Relaxed structures: BaAu2InS4

In BaAu2InS4, every Au atom was replaced by Cu or As. Each began in the structure of BaAu2InS4, and the atoms and the lattice relaxed within its symmetry.

BaAu2InS4 (I222), relaxed in PBEsol:
{"group": "I222", "cell": {"a": 6.716, "b": 6.983, "c": 8.013}, "sites": [["Au", "4j", 0, 0.5, 0.1795], ["Ba", "2a", 0, 0, 0], ["In", "2c", 0, 0, 0.5], ["S", "8k", 0.2152, 0.1999, 0.3193]]}

BaAu2InS4 (I222), relaxed in HSE06:
{"group": "I222", "cell": {"a": 6.765, "b": 7.156, "c": 8.202}, "sites": [["Au", "4j", 0, 0.5, 0.1742], ["Ba", "2a", 0, 0, 0], ["In", "2c", 0, 0, 0.5], ["S", "8k", 0.2163, 0.1924, 0.324]]}

BaAu2InS4 (I222), relaxed in HISS:
{"group": "I222", "cell": {"a": 6.742, "b": 7.141, "c": 8.17}, "sites": [["Au", "4j", 0, 0.5, 0.1738], ["Ba", "2a", 0, 0, 0], ["In", "2c", 0, 0, 0.5], ["S", "8k", 0.216, 0.1912, 0.3249]]}

BaCu2InS4 (started in I222), relaxed in PBEsol:
{"group": "I-42m", "cell": {"a": 6.462, "c": 8.211}, "sites": [["Ba", "2a", 0, 0, 0], ["Cu", "4d", 0, 0.5, 0.25], ["In", "2b", 0, 0, 0.5], ["S", "8i", 0.2106, 0.2106, 0.3099]]}

BaCu2InS4 (I222), relaxed in HSE06:
{"group": "I222", "cell": {"a": 6.579, "b": 6.584, "c": 8.264}, "sites": [["Ba", "2a", 0, 0, 0], ["Cu", "4j", 0, 0.5, 0.2493], ["In", "2c", 0, 0, 0.5], ["S", "8k", 0.2079, 0.2075, 0.312]]}

BaAs2InS4 (I222), unstable to distortion according to a learned potential, relaxed in PBEsol:
{"group": "I222", "cell": {"a": 6.899, "b": 7.168, "c": 7.613}, "sites": [["As", "4j", 0, 0.5, 0.3306], ["Ba", "2a", 0, 0, 0], ["In", "2c", 0, 0, 0.5], ["S", "8k", 0.2119, 0.2015, 0.6881]]}

BaAs2InS4 (I222), unstable to distortion according to a learned potential, relaxed in HSE06:
{"group": "I222", "cell": {"a": 7.009, "b": 7.224, "c": 7.698}, "sites": [["As", "4j", 0, 0.5, 0.334], ["Ba", "2a", 0, 0, 0], ["In", "2c", 0, 0, 0.5], ["S", "8k", 0.2058, 0.2008, 0.6857]]}

BaAs2InS4 (I222), unstable to distortion according to a learned potential, relaxed in HISS:
{"group": "I222", "cell": {"a": 7.005, "b": 7.21, "c": 7.653}, "sites": [["As", "4j", 0, 0.5, 0.3345], ["Ba", "2a", 0, 0, 0], ["In", "2c", 0, 0, 0.5], ["S", "8k", 0.2039, 0.2009, 0.6843]]}

BaAs2InS4 (I222), held on the lattice of BaAu2InS4, relaxed in r2SCAN:
{"group": "I222", "cell": {"a": 6.779, "b": 7.157, "c": 8.182}, "sites": [["As", "4j", 0, 0.5, 0.1586], ["Ba", "2a", 0, 0, 0], ["In", "2c", 0, 0, 0.5], ["S", "8k", 0.1949, 0.2103, 0.3161]]}

BaAs2InS4 (I222), held on the lattice of BaAu2InS4, relaxed in PBEsol:
{"group": "I222", "cell": {"a": 6.716, "b": 6.983, "c": 8.013}, "sites": [["As", "4j", 0, 0.5, 0.163], ["Ba", "2a", 0, 0, 0], ["In", "2c", 0, 0, 0.5], ["S", "8k", 0.1952, 0.2173, 0.3116]]}

BaAs2InS4 (I222), held on the lattice of BaAu2InS4, relaxed in HSE06:
{"group": "I222", "cell": {"a": 6.765, "b": 7.157, "c": 8.201}, "sites": [["As", "4j", 0, 0.5, 0.1589], ["Ba", "2a", 0, 0, 0], ["In", "2c", 0, 0, 0.5], ["S", "8k", 0.1942, 0.21, 0.3159]]}

BaAs2InS4 (I222), held on the lattice of BaAu2InS4, relaxed in HISS:
{"group": "I222", "cell": {"a": 6.743, "b": 7.142, "c": 8.166}, "sites": [["As", "4j", 0, 0.5, 0.1581], ["Ba", "2a", 0, 0, 0], ["In", "2c", 0, 0, 0.5], ["S", "8k", 0.1944, 0.2082, 0.3173]]}
